Relaxed structures: HfPtCl6

In HfPtCl6 at 3 GPa, every Pt atom was replaced by Ti, Mo or Sn. Each began in the structure of HfPtCl6, and the atoms and the lattice relaxed at 3 GPa within its symmetry.

HfMoCl6 (P312), at 3 GPa, spin-polarized, relaxed in PBE+D3(BJ) (VASP):
{"group": "P312", "cell": {"a": 5.772, "c": 5.733}, "sites": [["Cl", "6l", 0.0115, 0.3414, 0.2578], ["Hf", "1e", "2/3", "1/3", 0], ["Mo", "1a", 0, 0, 0]]}
